Relaxed structures: HfPt2Ni

In HfPt2Ni, one Hf atom in 8 was replaced by Sc, Fe or Ta. All runs used one cell of 32 atoms, in which the atoms and the lattice relaxed.

HfPt2Ni (P4/mmm), relaxed in r2SCAN:
{"group": "P4/mmm", "cell": {"a": 3.937, "c": 3.879}, "sites": [["Hf", "1a", 0, 0, 0], ["Ni", "1c", 0.5, 0.5, 0], ["Pt", "2e", 0, 0.5, 0.5]]}

HfPt2Ni (P4/mmm), relaxed in PBEsol:
{"group": "P4/mmm", "cell": {"a": 3.912, "c": 3.869}, "sites": [["Hf", "1a", 0, 0, 0], ["Ni", "1c", 0.5, 0.5, 0], ["Pt", "2e", 0, 0.5, 0.5]]}

HfPt2Ni (P4/mmm), relaxed in r2SCAN+rVV10:
{"group": "P4/mmm", "cell": {"a": 3.922, "c": 3.866}, "sites": [["Hf", "1a", 0, 0, 0], ["Ni", "1c", 0.5, 0.5, 0], ["Pt", "2e", 0, 0.5, 0.5]]}

HfPt2Ni (P4/mmm), relaxed in HSE06:
{"group": "P4/mmm", "cell": {"a": 3.932, "c": 3.878}, "sites": [["Hf", "1a", 0, 0, 0], ["Ni", "1c", 0.5, 0.5, 0], ["Pt", "2e", 0, 0.5, 0.5]]}

Sc substituting for Hf in HfPt2Ni (P4/mmm), 1 in 8, relaxed in r2SCAN:
{"group": "I4/mmm", "cell": {"a": 7.866, "c": 15.494}, "sites": [["Hf", "2b", 0, 0, 0.5], ["Hf", "4c", 0, 0.5, 0], ["Hf", "4d", 0, 0.5, 0.25], ["Hf", "4e", 0, 0, 0.2493], ["Ni", "8f", 0.25, 0.25, 0.25], ["Ni", "8h", 0.2485, 0.2485, 0.5], ["Pt", "16n", 0, 0.2498, 0.3749], ["Pt", "16n", 0, 0.2501, 0.125], ["Sc", "2a", 0, 0, 0]]}

Sc substituting for Hf in HfPt2Ni (P4/mmm), 1 in 8, relaxed in PBEsol:
{"group": "I4/mmm", "cell": {"a": 7.813, "c": 15.458}, "sites": [["Hf", "2b", 0, 0, 0.5], ["Hf", "4c", 0, 0.5, 0], ["Hf", "4d", 0, 0.5, 0.25], ["Hf", "4e", 0, 0, 0.2493], ["Ni", "8f", 0.25, 0.25, 0.25], ["Ni", "8h", 0.2487, 0.2487, 0.5], ["Pt", "16n", 0, 0.2498, 0.3749], ["Pt", "16n", 0, 0.25, 0.1249], ["Sc", "2a", 0, 0, 0]]}

Sc substituting for Hf in HfPt2Ni (P4/mmm), 1 in 8, relaxed in r2SCAN+rVV10:
{"group": "I4/mmm", "cell": {"a": 7.835, "c": 15.443}, "sites": [["Hf", "2b", 0, 0, 0.5], ["Hf", "4c", 0, 0.5, 0], ["Hf", "4d", 0, 0.5, 0.25], ["Hf", "4e", 0, 0, 0.2494], ["Ni", "8f", 0.25, 0.25, 0.25], ["Ni", "8h", 0.2486, 0.2486, 0.5], ["Pt", "16n", 0, 0.2498, 0.3749], ["Pt", "16n", 0, 0.25, 0.125], ["Sc", "2a", 0, 0, 0]]}

Fe substituting for Hf in HfPt2Ni (P4/mmm), 1 in 8, spin-polarized, relaxed in r2SCAN:
{"group": "I4/mmm", "cell": {"a": 7.846, "c": 15.43}, "sites": [["Fe", "2a", 0, 0, 0], ["Hf", "2b", 0, 0, 0.5], ["Hf", "4c", 0, 0.5, 0], ["Hf", "4d", 0, 0.5, 0.25], ["Hf", "4e", 0, 0, 0.2498], ["Ni", "8f", 0.25, 0.25, 0.25], ["Ni", "8h", 0.2473, 0.2473, 0], ["Pt", "16n", 0, 0.2475, 0.1233], ["Pt", "16n", 0, 0.2502, 0.3752]]}

Fe substituting for Hf in HfPt2Ni (P4/mmm), 1 in 8, spin-polarized, relaxed in PBEsol:
{"group": "I4/mmm", "cell": {"a": 7.792, "c": 15.398}, "sites": [["Fe", "2a", 0, 0, 0], ["Hf", "2b", 0, 0, 0.5], ["Hf", "4c", 0, 0.5, 0], ["Hf", "4d", 0, 0.5, 0.25], ["Hf", "4e", 0, 0, 0.2498], ["Ni", "8f", 0.25, 0.25, 0.25], ["Ni", "8h", 0.2469, 0.2469, 0], ["Pt", "16n", 0, 0.2474, 0.1231], ["Pt", "16n", 0, 0.2502, 0.3752]]}

Fe substituting for Hf in HfPt2Ni (P4/mmm), 1 in 8, spin-polarized, relaxed in r2SCAN+rVV10:
{"group": "I4/mmm", "cell": {"a": 7.816, "c": 15.378}, "sites": [["Fe", "2a", 0, 0, 0], ["Hf", "2b", 0, 0, 0.5], ["Hf", "4c", 0, 0.5, 0], ["Hf", "4d", 0, 0.5, 0.25], ["Hf", "4e", 0, 0, 0.2498], ["Ni", "8f", 0.25, 0.25, 0.25], ["Ni", "8h", 0.2474, 0.2474, 0], ["Pt", "16n", 0, 0.2475, 0.1232], ["Pt", "16n", 0, 0.2502, 0.3752]]}

Ta substituting for Hf in HfPt2Ni (P4/mmm), 1 in 8, relaxed in r2SCAN:
{"group": "I4/mmm", "cell": {"a": 7.86, "c": 15.518}, "sites": [["Hf", "2b", 0, 0, 0.5], ["Hf", "4c", 0, 0.5, 0], ["Hf", "4d", 0, 0.5, 0.25], ["Hf", "4e", 0, 0, 0.2505], ["Ni", "8f", 0.25, 0.25, 0.25], ["Ni", "8h", 0.2454, 0.2454, 0], ["Pt", "16n", 0, 0.2481, 0.1236], ["Pt", "16n", 0, 0.2504, 0.3752], ["Ta", "2a", 0, 0, 0]]}

Ta substituting for Hf in HfPt2Ni (P4/mmm), 1 in 8, relaxed in PBEsol:
{"group": "I4/mmm", "cell": {"a": 7.812, "c": 15.474}, "sites": [["Hf", "2b", 0, 0, 0.5], ["Hf", "4c", 0, 0.5, 0], ["Hf", "4d", 0, 0.5, 0.25], ["Hf", "4e", 0, 0, 0.2504], ["Ni", "8f", 0.25, 0.25, 0.25], ["Ni", "8h", 0.2457, 0.2457, 0], ["Pt", "16n", 0, 0.2482, 0.1237], ["Pt", "16n", 0, 0.2504, 0.3752], ["Ta", "2a", 0, 0, 0]]}

Ta substituting for Hf in HfPt2Ni (P4/mmm), 1 in 8, relaxed in r2SCAN+rVV10:
{"group": "I4/mmm", "cell": {"a": 7.831, "c": 15.465}, "sites": [["Hf", "2b", 0, 0, 0.5], ["Hf", "4c", 0, 0.5, 0], ["Hf", "4d", 0, 0.5, 0.25], ["Hf", "4e", 0, 0, 0.2504], ["Ni", "8f", 0.25, 0.25, 0.25], ["Ni", "8h", 0.2456, 0.2456, 0], ["Pt", "16n", 0, 0.2482, 0.1237], ["Pt", "16n", 0, 0.2504, 0.3752], ["Ta", "2a", 0, 0, 0]]}

Ta substituting for Hf in HfPt2Ni (P4/mmm), 1 in 8, relaxed in HSE06:
{"group": "I4/mmm", "cell": {"a": 7.851, "c": 15.503}, "sites": [["Hf", "2b", 0, 0, 0.5], ["Hf", "4c", 0, 0.5, 0], ["Hf", "4d", 0, 0.5, 0.25], ["Hf", "4e", 0, 0, 0.2504], ["Ni", "8f", 0.25, 0.25, 0.25], ["Ni", "8h", 0.2457, 0.2457, 0], ["Pt", "16n", 0, 0.2479, 0.1234], ["Pt", "16n", 0, 0.2504, 0.3752], ["Ta", "2a", 0, 0, 0]]}
